Relaxed structures: Ti2NbTaSi4

Biaxial strain was applied to Ti2NbTaSi4 in the (010) plane. Positive strain is tensile. Indices refer to the conventional cell of the ordered crystal (Pmmm). The atoms and the rest of the lattice relaxed, so that the only stress is the imposed one.

Ti2NbTaSi4 (Pmmm), -1.6% biaxial strain in the (010) plane, relaxed in PBE (VASP):
{"group": "Pmmm", "cell": {"a": 3.519, "b": 4.613, "c": 7.417}, "sites": [["Nb", "1c", 0, 0, 0.5], ["Si", "2r", 0, 0.5, 0.243], ["Si", "2s", 0.5, 0, 0.2429], ["Ta", "1h", 0.5, 0.5, 0.5], ["Ti", "1a", 0, 0, 0], ["Ti", "1f", 0.5, 0.5, 0]]}

Ti2NbTaSi4 (Pmmm), -0.8% biaxial strain in the (010) plane, relaxed in PBE (VASP):
{"group": "Pmmm", "cell": {"a": 3.548, "b": 4.582, "c": 7.478}, "sites": [["Nb", "1c", 0, 0, 0.5], ["Si", "2r", 0, 0.5, 0.2434], ["Si", "2s", 0.5, 0, 0.2432], ["Ta", "1h", 0.5, 0.5, 0.5], ["Ti", "1a", 0, 0, 0], ["Ti", "1f", 0.5, 0.5, 0]]}

Ti2NbTaSi4 (Pmmm), +0.8% biaxial strain in the (010) plane, relaxed in PBE (VASP):
{"group": "Pmmm", "cell": {"a": 3.605, "b": 4.519, "c": 7.598}, "sites": [["Nb", "1c", 0, 0, 0.5], ["Si", "2r", 0, 0.5, 0.2441], ["Si", "2s", 0.5, 0, 0.2437], ["Ta", "1h", 0.5, 0.5, 0.5], ["Ti", "1a", 0, 0, 0], ["Ti", "1f", 0.5, 0.5, 0]]}

Ti2NbTaSi4 (Pmmm), +1.6% biaxial strain in the (010) plane, relaxed in PBE (VASP):
{"group": "Pmmm", "cell": {"a": 3.634, "b": 4.485, "c": 7.659}, "sites": [["Nb", "1c", 0, 0, 0.5], ["Si", "2r", 0, 0.5, 0.2444], ["Si", "2s", 0.5, 0, 0.2439], ["Ta", "1h", 0.5, 0.5, 0.5], ["Ti", "1a", 0, 0, 0], ["Ti", "1f", 0.5, 0.5, 0]]}

Ti2NbTaSi4 (Pmmm), +1.6% biaxial strain in the (010) plane, other dimensions held, relaxed in PBE (VASP):
{"group": "Pmmm", "cell": {"a": 3.634, "b": 4.551, "c": 7.659}, "sites": [["Nb", "1c", 0, 0, 0.5], ["Si", "2r", 0, 0.5, 0.2447], ["Si", "2s", 0.5, 0, 0.2442], ["Ta", "1h", 0.5, 0.5, 0.5], ["Ti", "1a", 0, 0, 0], ["Ti", "1f", 0.5, 0.5, 0]]}
